Relaxed structures: GaB3P4

In GaB3P4, every Ga atom was replaced by Al or In. Each began in the structure of GaB3P4, and the atoms and the lattice relaxed within its symmetry.

GaB3P4 (P-43m), relaxed in WC (GPAW):
{"group": "P-43m", "cell": {"a": 4.782}, "sites": [["B", "3d", 0, 0, 0.5], ["Ga", "1b", 0.5, 0.5, 0.5], ["P", "4e", 0.2306, 0.2306, 0.2306]]}

GaB3P4 (P-43m), relaxed in revTPSS (VASP):
{"group": "P-43m", "cell": {"a": 4.776}, "sites": [["B", "3d", 0, 0, 0.5], ["Ga", "1b", 0.5, 0.5, 0.5], ["P", "4e", 0.232, 0.232, 0.232]]}

GaB3P4 (P-43m), relaxed in AM05 (SIESTA):
{"group": "P-43m", "cell": {"a": 4.788}, "sites": [["B", "3d", 0, 0, 0.5], ["Ga", "1b", 0.5, 0.5, 0.5], ["P", "4e", 0.2319, 0.2319, 0.2319]]}

AlB3P4 (P-43m), relaxed in AM05 (SIESTA):
{"group": "P-43m", "cell": {"a": 4.807}, "sites": [["Al", "1b", 0.5, 0.5, 0.5], ["B", "3d", 0, 0, 0.5], ["P", "4e", 0.2314, 0.2314, 0.2314]]}

InB3P4 (P-43m), relaxed in PBE (VASP):
{"group": "P-43m", "cell": {"a": 4.93}, "sites": [["B", "3d", 0, 0, 0.5], ["In", "1b", 0.5, 0.5, 0.5], ["P", "4e", 0.2234, 0.2234, 0.2234]]}

InB3P4 (P-43m), relaxed in WC (GPAW):
{"group": "P-43m", "cell": {"a": 4.892}, "sites": [["B", "3d", 0, 0, 0.5], ["In", "1b", 0.5, 0.5, 0.5], ["P", "4e", 0.2233, 0.2233, 0.2233]]}

InB3P4 (P-43m), relaxed in revTPSS (VASP):
{"group": "P-43m", "cell": {"a": 4.909}, "sites": [["B", "3d", 0, 0, 0.5], ["In", "1b", 0.5, 0.5, 0.5], ["P", "4e", 0.2232, 0.2232, 0.2232]]}

InB3P4 (P-43m), relaxed in AM05 (SIESTA):
{"group": "P-43m", "cell": {"a": 4.914}, "sites": [["B", "3d", 0, 0, 0.5], ["In", "1b", 0.5, 0.5, 0.5], ["P", "4e", 0.2233, 0.2233, 0.2233]]}

InB3P4 (P-43m), held on the lattice of GaB3P4, relaxed in PBE (VASP):
{"group": "P-43m", "cell": {"a": 4.798}, "sites": [["B", "3d", 0, 0, 0.5], ["In", "1b", 0.5, 0.5, 0.5], ["P", "4e", 0.2219, 0.2219, 0.2219]]}

InB3P4 (P-43m), held on the lattice of GaB3P4, relaxed in AM05 (SIESTA):
{"group": "P-43m", "cell": {"a": 4.788}, "sites": [["B", "3d", 0, 0, 0.5], ["In", "1b", 0.5, 0.5, 0.5], ["P", "4e", 0.2219, 0.2219, 0.2219]]}
